Relaxed structures: HfO2

A uniaxial stress strained HfO2 along [010]. Positive strain is tensile. The atoms and the rest of the lattice relaxed, so that the only stress is the imposed one.

HfO2 (Pnma), relaxed in BEEF-vdW (VASP):
{"group": "Pnma", "cell": {"a": 5.568, "b": 3.345, "c": 6.511}, "sites": [["Hf", "4c", 0.2489, 0.25, 0.893], ["O", "4c", 0.0209, 0.75, 0.6585], ["O", "4c", 0.1394, 0.75, 0.0769]]}

HfO2 (Pnma), -1% uniaxial strain along [010], relaxed in r2SCAN (VASP):
{"group": "Pnma", "cell": {"a": 5.532, "b": 3.267, "c": 6.454}, "sites": [["Hf", "4c", 0.2468, 0.25, 0.889], ["O", "4c", 0.0233, 0.75, 0.6602], ["O", "4c", 0.1404, 0.75, 0.0747]]}

HfO2 (Pnma), -1% uniaxial strain along [010], relaxed in PBEsol (VASP):
{"group": "Pnma", "cell": {"a": 5.519, "b": 3.245, "c": 6.444}, "sites": [["Hf", "4c", 0.2458, 0.25, 0.8866], ["O", "4c", 0.0243, 0.75, 0.6611], ["O", "4c", 0.1409, 0.75, 0.0737]]}

HfO2 (Pnma), +1% uniaxial strain along [010], relaxed in r2SCAN (VASP):
{"group": "Pnma", "cell": {"a": 5.505, "b": 3.333, "c": 6.423}, "sites": [["Hf", "4c", 0.2482, 0.25, 0.8925], ["O", "4c", 0.022, 0.75, 0.6594], ["O", "4c", 0.1395, 0.75, 0.0762]]}

HfO2 (Pnma), +1% uniaxial strain along [010], relaxed in PBEsol (VASP):
{"group": "Pnma", "cell": {"a": 5.492, "b": 3.31, "c": 6.41}, "sites": [["Hf", "4c", 0.2472, 0.25, 0.8901], ["O", "4c", 0.0231, 0.75, 0.6604], ["O", "4c", 0.1401, 0.75, 0.0749]]}

HfO2 (Pnma), +2% uniaxial strain along [010], relaxed in r2SCAN (VASP):
{"group": "Pnma", "cell": {"a": 5.492, "b": 3.366, "c": 6.41}, "sites": [["Hf", "4c", 0.249, 0.25, 0.8942], ["O", "4c", 0.021, 0.75, 0.659], ["O", "4c", 0.139, 0.75, 0.077]]}

HfO2 (Pnma), +2% uniaxial strain along [010], relaxed in PBEsol (VASP):
{"group": "Pnma", "cell": {"a": 5.48, "b": 3.343, "c": 6.394}, "sites": [["Hf", "4c", 0.2479, 0.25, 0.8918], ["O", "4c", 0.0223, 0.75, 0.6601], ["O", "4c", 0.1397, 0.75, 0.0756]]}

HfO2 (Pnma), +2% uniaxial strain along [010], relaxed in BEEF-vdW (VASP):
{"group": "Pnma", "cell": {"a": 5.539, "b": 3.412, "c": 6.487}, "sites": [["Hf", "4c", 0.2494, 0.75, 0.3966], ["O", "4c", 0.0188, 0.75, 0.6574], ["O", "4c", 0.1383, 0.75, 0.0788]]}

HfO2 (Pnma), +2% uniaxial strain along [010], other dimensions held, relaxed in r2SCAN (VASP):
{"group": "Pnma", "cell": {"a": 5.518, "b": 3.366, "c": 6.438}, "sites": [["Hf", "4c", 0.2494, 0.25, 0.8948], ["O", "4c", 0.0203, 0.75, 0.6581], ["O", "4c", 0.1387, 0.75, 0.0775]]}

HfO2 (Pnma), +2% uniaxial strain along [010], other dimensions held, relaxed in PBEsol (VASP):
{"group": "Pnma", "cell": {"a": 5.506, "b": 3.343, "c": 6.426}, "sites": [["Hf", "4c", 0.2483, 0.25, 0.8922], ["O", "4c", 0.0215, 0.75, 0.6592], ["O", "4c", 0.1394, 0.75, 0.0761]]}
